Relaxed structures: MoNiCu2

In MoNiCu2, every Mo atom was replaced by Nb, Ta or W. Each began in the structure of MoNiCu2, and the atoms and the lattice relaxed within its symmetry.

MoNiCu2 (P4mm), relaxed in r2SCAN-L (VASP):
{"group": "P4mm", "cell": {"a": 2.613, "c": 7.308}, "sites": [["Cu", "1a", 0, 0, 0.485], ["Cu", "1b", 0.5, 0.5, 0.7218], ["Mo", "1a", 0, 0, 0], ["Ni", "1b", 0.5, 0.5, 0.2543]]}

MoNiCu2 (P4mm), relaxed in HISS (our DFT code):
{"group": "P4mm", "cell": {"a": 2.575, "c": 7.404}, "sites": [["Cu", "1a", 0, 0, 0.4827], ["Cu", "1b", 0.5, 0.5, 0.7236], ["Mo", "1a", 0, 0, 0.0031], ["Ni", "1b", 0.5, 0.5, 0.2516]]}

NbNiCu2 (P4mm), relaxed in PBEsol (our DFT code):
{"group": "P4mm", "cell": {"a": 2.733, "c": 6.759}, "sites": [["Cu", "1a", 0, 0, 0.4858], ["Cu", "1b", 0.5, 0.5, 0.7106], ["Nb", "1a", 0, 0, 0.0009], ["Ni", "1b", 0.5, 0.5, 0.2637]]}

NbNiCu2 (P4mm), relaxed in LDA (VASP):
{"group": "P4mm", "cell": {"a": 2.714, "c": 6.667}, "sites": [["Cu", "1a", 0, 0, 0.4857], ["Cu", "1b", 0.5, 0.5, 0.7091], ["Nb", "1a", 0, 0, 0.001], ["Ni", "1b", 0.5, 0.5, 0.2651]]}

NbNiCu2 (P4mm), relaxed in r2SCAN+rVV10 (our DFT code):
{"group": "P4mm", "cell": {"a": 2.745, "c": 6.727}, "sites": [["Cu", "1a", 0, 0, 0.4858], ["Cu", "1b", 0.5, 0.5, 0.7083], ["Nb", "1a", 0, 0, 0.0009], ["Ni", "1b", 0.5, 0.5, 0.266]]}

NbNiCu2 (P4mm), relaxed in r2SCAN-L (VASP):
{"group": "P4mm", "cell": {"a": 2.765, "c": 6.833}, "sites": [["Cu", "1a", 0, 0, 0.4852], ["Cu", "1b", 0.5, 0.5, 0.7106], ["Nb", "1a", 0, 0, 0.0014], ["Ni", "1b", 0.5, 0.5, 0.2638]]}

NbNiCu2 (P4mm), relaxed in HISS (our DFT code):
{"group": "P4mm", "cell": {"a": 2.733, "c": 6.943}, "sites": [["Cu", "1a", 0, 0, 0.4826], ["Cu", "1b", 0.5, 0.5, 0.713], ["Nb", "1a", 0, 0, 0.0056], ["Ni", "1b", 0.5, 0.5, 0.2598]]}

NbNiCu2 (P4mm), relaxed in HSE06 (our DFT code):
{"group": "P4mm", "cell": {"a": 2.734, "c": 6.97}, "sites": [["Cu", "1a", 0, 0, 0.483], ["Cu", "1b", 0.5, 0.5, 0.7137], ["Nb", "1a", 0, 0, 0.0049], ["Ni", "1b", 0.5, 0.5, 0.2593]]}

TaNiCu2 (P4mm), unstable to distortion according to a learned potential, relaxed in PBEsol (our DFT code):
{"group": "P4mm", "cell": {"a": 2.769, "c": 6.592}, "sites": [["Cu", "1a", 0, 0, 0.4863], ["Cu", "1b", 0.5, 0.5, 0.7102], ["Ni", "1b", 0.5, 0.5, 0.2642], ["Ta", "1a", 0, 0, 0.0002]]}

TaNiCu2 (P4mm), unstable to distortion according to a learned potential, relaxed in LDA (VASP):
{"group": "P4mm", "cell": {"a": 2.747, "c": 6.523}, "sites": [["Cu", "1a", 0, 0, 0.4862], ["Cu", "1b", 0.5, 0.5, 0.7086], ["Ni", "1b", 0.5, 0.5, 0.2658], ["Ta", "1a", 0, 0, 0.0004]]}

TaNiCu2 (P4mm), unstable to distortion according to a learned potential, relaxed in r2SCAN+rVV10 (our DFT code):
{"group": "P4mm", "cell": {"a": 2.777, "c": 6.561}, "sites": [["Cu", "1a", 0, 0, 0.4865], ["Cu", "1b", 0.5, 0.5, 0.7087], ["Ni", "1b", 0.5, 0.5, 0.2658], ["Ta", "1a", 0, 0, 0]]}

TaNiCu2 (P4mm), unstable to distortion according to a learned potential, relaxed in r2SCAN-L (VASP):
{"group": "P4mm", "cell": {"a": 2.803, "c": 6.646}, "sites": [["Cu", "1a", 0, 0, 0.4859], ["Cu", "1b", 0.5, 0.5, 0.7104], ["Ni", "1b", 0.5, 0.5, 0.2642], ["Ta", "1a", 0, 0, 0.0005]]}

TaNiCu2 (P4mm), unstable to distortion according to a learned potential, relaxed in HISS (our DFT code):
{"group": "P4mm", "cell": {"a": 2.789, "c": 6.672}, "sites": [["Cu", "1a", 0, 0, 0.4844], ["Cu", "1b", 0.5, 0.5, 0.7112], ["Ni", "1b", 0.5, 0.5, 0.2605], ["Ta", "1a", 0, 0, 0.0049]]}

TaNiCu2 (P4mm), unstable to distortion according to a learned potential, relaxed in HSE06 (our DFT code):
{"group": "P4mm", "cell": {"a": 2.789, "c": 6.716}, "sites": [["Cu", "1a", 0, 0, 0.4845], ["Cu", "1b", 0.5, 0.5, 0.712], ["Ni", "1b", 0.5, 0.5, 0.2602], ["Ta", "1a", 0, 0, 0.0043]]}

WNiCu2 (P4mm), relaxed in PBEsol (our DFT code):
{"group": "P4mm", "cell": {"a": 2.618, "c": 7.116}, "sites": [["Cu", "1a", 0, 0, 0.486], ["Cu", "1b", 0.5, 0.5, 0.7216], ["Ni", "1b", 0.5, 0.5, 0.2545], ["W", "1a", 0, 0, 0.9988]]}

WNiCu2 (P4mm), relaxed in LDA (VASP):
{"group": "P4mm", "cell": {"a": 2.602, "c": 7.032}, "sites": [["Cu", "1a", 0, 0, 0.4859], ["Cu", "1b", 0.5, 0.5, 0.7197], ["Ni", "1b", 0.5, 0.5, 0.2564], ["W", "1a", 0, 0, 0.999]]}

WNiCu2 (P4mm), relaxed in r2SCAN+rVV10 (our DFT code):
{"group": "P4mm", "cell": {"a": 2.618, "c": 7.113}, "sites": [["Cu", "1a", 0, 0, 0.486], ["Cu", "1b", 0.5, 0.5, 0.7204], ["Ni", "1b", 0.5, 0.5, 0.2557], ["W", "1a", 0, 0, 0.9988]]}

WNiCu2 (P4mm), relaxed in r2SCAN-L (VASP):
{"group": "P4mm", "cell": {"a": 2.642, "c": 7.207}, "sites": [["Cu", "1a", 0, 0, 0.4856], ["Cu", "1b", 0.5, 0.5, 0.7216], ["Ni", "1b", 0.5, 0.5, 0.2546], ["W", "1a", 0, 0, 0.9992]]}

WNiCu2 (P4mm), relaxed in HISS (our DFT code):
{"group": "P4mm", "cell": {"a": 2.61, "c": 7.277}, "sites": [["Cu", "1a", 0, 0, 0.4836], ["Cu", "1b", 0.5, 0.5, 0.724], ["Ni", "1b", 0.5, 0.5, 0.2514], ["W", "1a", 0, 0, 0.002]]}

WNiCu2 (P4mm), relaxed in HSE06 (our DFT code):
{"group": "P4mm", "cell": {"a": 2.618, "c": 7.294}, "sites": [["Cu", "1a", 0, 0, 0.4839], ["Cu", "1b", 0.5, 0.5, 0.724], ["Ni", "1b", 0.5, 0.5, 0.2515], ["W", "1a", 0, 0, 0.0016]]}

NbNiCu2 (P4mm), held on the lattice of MoNiCu2, relaxed in r2SCAN (our DFT code):
{"group": "P4mm", "cell": {"a": 2.598, "c": 7.239}, "sites": [["Cu", "1a", 0, 0, 0.4856], ["Cu", "1b", 0.5, 0.5, 0.7138], ["Nb", "1a", 0, 0, 0.9988], ["Ni", "1b", 0.5, 0.5, 0.2629]]}

NbNiCu2 (P4mm), held on the lattice of MoNiCu2, relaxed in PBEsol (our DFT code):
{"group": "P4mm", "cell": {"a": 2.588, "c": 7.202}, "sites": [["Cu", "1a", 0, 0, 0.4857], ["Cu", "1b", 0.5, 0.5, 0.715], ["Nb", "1a", 0, 0, 0.9984], ["Ni", "1b", 0.5, 0.5, 0.2618]]}

NbNiCu2 (P4mm), held on the lattice of MoNiCu2, relaxed in LDA (VASP):
{"group": "P4mm", "cell": {"a": 2.57, "c": 7.123}, "sites": [["Cu", "1a", 0, 0, 0.4856], ["Cu", "1b", 0.5, 0.5, 0.714], ["Nb", "1a", 0, 0, 0.9986], ["Ni", "1b", 0.5, 0.5, 0.2629]]}

NbNiCu2 (P4mm), held on the lattice of MoNiCu2, relaxed in r2SCAN+rVV10 (our DFT code):
{"group": "P4mm", "cell": {"a": 2.589, "c": 7.208}, "sites": [["Cu", "1a", 0, 0, 0.4857], ["Cu", "1b", 0.5, 0.5, 0.7135], ["Nb", "1a", 0, 0, 0.9985], ["Ni", "1b", 0.5, 0.5, 0.2633]]}

NbNiCu2 (P4mm), held on the lattice of MoNiCu2, relaxed in r2SCAN-L (VASP):
{"group": "P4mm", "cell": {"a": 2.613, "c": 7.308}, "sites": [["Cu", "1a", 0, 0, 0.4853], ["Cu", "1b", 0.5, 0.5, 0.715], ["Nb", "1a", 0, 0, 0.9989], ["Ni", "1b", 0.5, 0.5, 0.2618]]}

NbNiCu2 (P4mm), held on the lattice of MoNiCu2, relaxed in HISS (our DFT code):
{"group": "P4mm", "cell": {"a": 2.575, "c": 7.403}, "sites": [["Cu", "1a", 0, 0, 0.4833], ["Cu", "1b", 0.5, 0.5, 0.7165], ["Nb", "1a", 0, 0, 0.0024], ["Ni", "1b", 0.5, 0.5, 0.2587]]}

NbNiCu2 (P4mm), held on the lattice of MoNiCu2, relaxed in HSE06 (our DFT code):
{"group": "P4mm", "cell": {"a": 2.585, "c": 7.405}, "sites": [["Cu", "1a", 0, 0, 0.4838], ["Cu", "1b", 0.5, 0.5, 0.7166], ["Nb", "1a", 0, 0, 0.0018], ["Ni", "1b", 0.5, 0.5, 0.2589]]}
